Relaxed structures: CsCrP2S7

In CsCrP2S7, one S atom in 28 (site 4 of 4) was replaced by N or Sb. All runs used one cell of 44 atoms, in which the atoms and the lattice relaxed.

CsCrP2S7 (C2), spin-polarized, relaxed in r2SCAN:
{"group": "C2", "cell": {"a": 8.635, "b": 9.655, "c": 6.949, "beta": 96.93}, "sites": [["Cr", "2a", 0, 0.5904, 0], ["Cs", "2b", 0, 0.0006, 0.5], ["P", "4c", 0.2006, 0.2424, 0.0715], ["S", "2a", 0, 0.1128, 0], ["S", "4c", 0.1418, 0.4162, 0.206], ["S", "4c", 0.1623, 0.6194, 0.7425], ["S", "4c", 0.1804, 0.7604, 0.1606]]}

CsCrP2S7 (C2), spin-polarized, relaxed in r2SCAN+rVV10:
{"group": "C2", "cell": {"a": 8.602, "b": 9.541, "c": 6.703, "beta": 97.33}, "sites": [["Cr", "2b", 0, 0.5914, 0.5], ["Cs", "2a", 0, 0.0001, 0], ["P", "4c", 0.2002, 0.2421, 0.5751], ["S", "2b", 0, 0.1094, 0.5], ["S", "4c", 0.1386, 0.4158, 0.7167], ["S", "4c", 0.1598, 0.6192, 0.2316], ["S", "4c", 0.1831, 0.7628, 0.6663]]}

N substituting for S (site 4 of 4) in CsCrP2S7 (C2), 1 in 28, spin-polarized, relaxed in r2SCAN:
44
Lattice="-7.7652 0.1523 -7.0172 9.3699 0.1374 -6.8067 -0.7963 -9.79 7.107" pbc="T T T"
Cr 1.19 -3.722 -10.242
P -1.439 -2.232 -9.794
S 2.604 -2.048 -9.212
S -2.035 -0.51 -8.937
S -0.418 -3.38 -8.467
Cs -7.732 -0.016 -6.906
Cs 5.144 -4.592 -6.754
Cs 0.893 0.112 -6.816
S -6.578 -3.641 -5.236
S -2.245 -8.453 -5.068
S 2.049 -3.644 -5.149
S -4.89 -0.748 -4.933
S -0.574 -5.609 -4.768
S 3.742 -0.812 -4.836
S -0.998 -2.266 -4.605
S 3.298 -7.089 -4.406
S 7.544 -2.265 -4.388
P -5.546 -2.389 -4.012
P 3.044 -2.432 -3.864
P -1.246 -7.235 -3.791
Cr 0.405 -3.854 -3.398
S -3.889 -3.637 -3.448
Cr -3.907 -8.697 -3.323
S 0.414 -8.466 -3.182
Cr 4.852 -8.502 -3.244
S 4.672 -3.67 -3.229
P -2.234 -2.361 -3.012
P -6.577 -7.213 -2.86
P 2.085 -7.19 -2.773
N 6.032 -7.308 -2.568
S 1.767 -2.164 -2.33
S -2.527 -6.999 -2.249
S -2.813 -0.628 -2.134
S -7.091 -5.476 -1.985
S 1.485 -5.467 -1.92
S -1.23 -3.497 -1.656
S -5.55 -8.399 -1.574
S 3.165 -8.306 -1.477
Cs 4.44 -5.203 0.101
S -3.054 -8.613 1.657
S -1.583 -5.699 2.265
S 2.376 -7.289 2.52
P -2.187 -7.44 3.071
S -0.54 -8.599 3.805

N substituting for S (site 4 of 4) in CsCrP2S7 (C2), 1 in 28, spin-polarized, relaxed in PBEsol:
44
Lattice="-7.6999 0.2093 -6.9041 9.2808 0.2197 -6.6848 -0.7996 -9.706 7.0848" pbc="T T T"
Cr 1.169 -3.544 -10.038
P -1.432 -2.064 -9.607
S 2.533 -1.869 -9.034
S -1.995 -0.303 -8.789
S -0.387 -3.194 -8.273
Cs -7.639 0.052 -6.733
Cs 0.887 0.165 -6.612
Cs 5.132 -4.357 -6.547
S -6.551 -3.585 -5.146
S 2.017 -3.602 -5.044
S -2.266 -8.317 -4.934
S -4.787 -0.71 -4.866
S 3.763 -0.78 -4.78
S -0.512 -5.506 -4.654
S -0.987 -2.233 -4.557
S 3.23 -6.993 -4.288
S 7.484 -2.196 -4.326
P -5.497 -2.332 -3.933
P 3.012 -2.363 -3.774
P -1.269 -7.09 -3.654
Cr 0.397 -3.762 -3.316
S -3.873 -3.605 -3.338
Cr -3.902 -8.526 -3.21
Cr 4.773 -8.32 -3.089
S 4.619 -3.592 -3.072
P -2.23 -2.3 -2.961
S 0.344 -8.328 -2.95
P -6.544 -7.062 -2.749
P 2.022 -7.04 -2.639
N 5.905 -7.111 -2.406
S 1.685 -2.05 -2.284
S -2.614 -6.802 -2.168
S -2.797 -0.547 -2.093
S -6.992 -5.282 -1.906
S 1.494 -5.267 -1.823
S -1.201 -3.417 -1.597
S -5.494 -8.253 -1.473
S 3.112 -8.172 -1.355
Cs 4.484 -5.212 0.127
S -3.071 -8.536 1.719
S -1.55 -5.631 2.28
S 2.328 -7.245 2.495
P -2.204 -7.344 3.132
S -0.576 -8.511 3.904

N substituting for S (site 4 of 4) in CsCrP2S7 (C2), 1 in 28, spin-polarized, relaxed in r2SCAN+rVV10:
44
Lattice="-7.7308 0.125 -6.7427 9.3479 0.1095 -6.5621 -0.8019 -9.644 6.8041" pbc="T T T"
Cr 1.206 -3.703 -9.874
P -1.425 -2.253 -9.406
S 2.634 -2.037 -8.843
S -2.042 -0.551 -8.528
S 2.261 -5.315 -8.415
S -0.388 -3.398 -8.092
Cs -7.704 -0.03 -6.627
Cs 5.127 -4.538 -6.522
Cs 0.892 0.099 -6.535
S -6.556 -3.602 -5.125
S -2.243 -8.36 -4.982
S 2.037 -3.612 -5.045
S -4.819 -0.748 -4.819
S -0.514 -5.562 -4.679
S 3.782 -0.824 -4.737
S -1.005 -2.23 -4.484
S 3.264 -6.994 -4.31
S 7.509 -2.223 -4.28
P -5.509 -2.372 -3.894
P 3.049 -2.421 -3.756
P -1.231 -7.164 -3.696
Cr 0.411 -3.814 -3.284
S -3.867 -3.641 -3.337
Cr -3.889 -8.599 -3.229
Cr 4.833 -8.399 -3.159
S 0.408 -8.415 -3.079
S 4.664 -3.677 -3.12
P -2.227 -2.352 -2.886
P -6.56 -7.144 -2.749
P 2.068 -7.127 -2.669
N 6.012 -7.201 -2.479
S -2.504 -6.904 -2.154
S 1.786 -2.132 -2.217
S -2.832 -0.639 -1.988
S 1.45 -5.423 -1.793
S -5.518 -8.325 -1.471
S -1.209 -3.478 -1.533
S 3.162 -8.242 -1.385
Cs 4.424 -5.147 0.085
S -3.065 -8.477 1.494
S -1.539 -5.608 2.09
S 2.343 -7.17 2.348
P -2.189 -7.322 2.915
S -0.554 -8.506 3.639

Sb substituting for S (site 4 of 4) in CsCrP2S7 (C2), 1 in 28, spin-polarized, relaxed in r2SCAN:
44
Lattice="-7.7688 -0.0505 -6.9253 9.6057 -0.0253 -6.9679 -0.9319 -9.6272 6.8948" pbc="T T T"
Cr 1.384 -4.042 -10.52
S 2.759 -2.367 -9.397
S -1.902 -0.945 -9.045
S -0.266 -3.826 -8.769
Cs -3.449 -4.122 -6.913
Cs -7.666 -0.193 -6.893
S -2.273 -8.557 -5.304
S -6.573 -3.745 -5.272
S 2.035 -3.7 -5.294
S -0.69 -5.628 -4.923
S -4.849 -0.926 -4.921
S 3.706 -0.823 -4.932
S 7.691 -2.361 -4.7
S 3.355 -7.174 -4.591
S -1.006 -2.323 -4.554
P -1.26 -7.343 -4.032
P -5.564 -2.542 -3.979
P 3.088 -2.515 -4.032
S 0.428 -8.577 -3.575
S 4.778 -3.777 -3.576
Cr -3.889 -8.842 -3.529
Cr 4.756 -8.807 -3.466
Cr 0.43 -3.993 -3.491
S -3.901 -3.773 -3.375
P 6.479 -2.55 -3.099
P -6.511 -7.375 -3.019
P 2.103 -7.358 -3.014
P -2.215 -2.51 -2.937
S -2.463 -7.22 -2.408
S 1.89 -2.353 -2.408
S -7.169 -5.695 -2.109
S 1.512 -5.674 -2.076
S -2.783 -0.811 -1.996
Sb 6.172 -7.082 -1.931
S 3.063 -8.611 -1.745
S -5.48 -8.549 -1.722
S -1.167 -3.723 -1.69
Cs -0.074 -9.536 -0.083
Cs -4.368 -4.966 -0.004
S -3.18 -8.448 1.765
S -1.434 -5.635 1.924
S 2.484 -7.124 2.314
P -2.04 -7.265 2.967
S -0.396 -8.586 3.397

Sb substituting for S (site 4 of 4) in CsCrP2S7 (C2), 1 in 28, spin-polarized, relaxed in PBEsol:
44
Lattice="-7.6907 -0.063 -6.7794 9.5459 -0.0584 -6.8621 -0.9297 -9.3898 6.7385" pbc="T T T"
Cr 1.394 -4.004 -10.342
S 2.699 -2.339 -9.187
S -1.885 -1.007 -8.843
S -0.257 -3.954 -8.658
Cs -3.444 -3.983 -6.77
Cs -7.545 -0.171 -6.746
S 1.964 -3.656 -5.259
S -2.256 -8.433 -5.242
S -6.536 -3.635 -5.175
S -0.71 -5.467 -4.869
S 3.721 -0.807 -4.896
S -4.76 -0.84 -4.774
S 7.639 -2.357 -4.663
S 3.342 -6.994 -4.588
S -0.991 -2.261 -4.532
P -1.239 -7.203 -3.979
P 3.055 -2.492 -4.003
P -5.521 -2.46 -3.851
S 0.452 -8.445 -3.552
Cr -3.826 -8.695 -3.478
Cr 0.408 -3.894 -3.46
S 4.699 -3.821 -3.539
Cr 4.747 -8.524 -3.443
S -3.874 -3.705 -3.255
P 6.399 -2.593 -3.082
P -6.422 -7.246 -2.976
P 2.095 -7.186 -2.998
P -2.192 -2.408 -2.893
S 1.841 -2.29 -2.387
S -2.436 -7.108 -2.342
S -7.088 -5.562 -2.06
S 1.477 -5.509 -2.056
S -2.679 -0.648 -1.973
Sb 6.153 -6.909 -1.879
S -5.37 -8.416 -1.681
S 3.111 -8.408 -1.732
S -1.121 -3.623 -1.655
Cs -0.058 -9.252 -0.126
Cs -4.289 -4.914 0.009
S -3.174 -8.237 1.705
S -1.36 -5.491 1.859
S 2.526 -6.963 2.228
P -1.993 -7.106 2.933
S -0.359 -8.471 3.292

Sb substituting for S (site 4 of 4) in CsCrP2S7 (C2), 1 in 28, spin-polarized, relaxed in r2SCAN+rVV10:
44
Lattice="-7.7327 -0.0475 -6.6656 9.5738 -0.0272 -6.7209 -0.9313 -9.5099 6.6438" pbc="T T T"
Cr 1.386 -3.981 -10.139
S 2.765 -2.306 -9.018
S -1.931 -0.938 -8.644
S -0.246 -3.778 -8.377
Cs -3.443 -4.109 -6.657
Cs -7.622 -0.176 -6.627
S -2.265 -8.463 -5.174
S 2.02 -3.661 -5.181
S -6.555 -3.689 -5.143
S -0.658 -5.555 -4.808
S -4.777 -0.916 -4.803
S 3.742 -0.822 -4.834
S 7.64 -2.316 -4.579
S 3.319 -7.073 -4.476
S -1.013 -2.269 -4.423
P -1.247 -7.254 -3.901
P 3.088 -2.492 -3.919
P -5.531 -2.504 -3.847
Cr -3.873 -8.727 -3.397
S 0.426 -8.498 -3.434
Cr 0.433 -3.931 -3.364
S 4.759 -3.774 -3.446
Cr 4.743 -8.683 -3.346
S -3.885 -3.753 -3.233
P 6.444 -2.526 -2.97
P -6.488 -7.283 -2.882
P 2.095 -7.268 -2.881
P -2.21 -2.476 -2.8
S -2.441 -7.11 -2.275
S 1.9 -2.292 -2.294
S -7.166 -5.619 -1.96
S 1.491 -5.596 -1.933
S -2.794 -0.789 -1.851
Sb 6.172 -6.97 -1.818
S 3.069 -8.507 -1.613
S -5.447 -8.443 -1.583
S -1.149 -3.676 -1.555
Cs -0.072 -9.472 -0.077
Cs -4.338 -4.923 0.009
S -3.176 -8.348 1.626
S -1.381 -5.574 1.778
S 2.459 -7.014 2.185
P -2.024 -7.181 2.831
S -0.395 -8.516 3.281
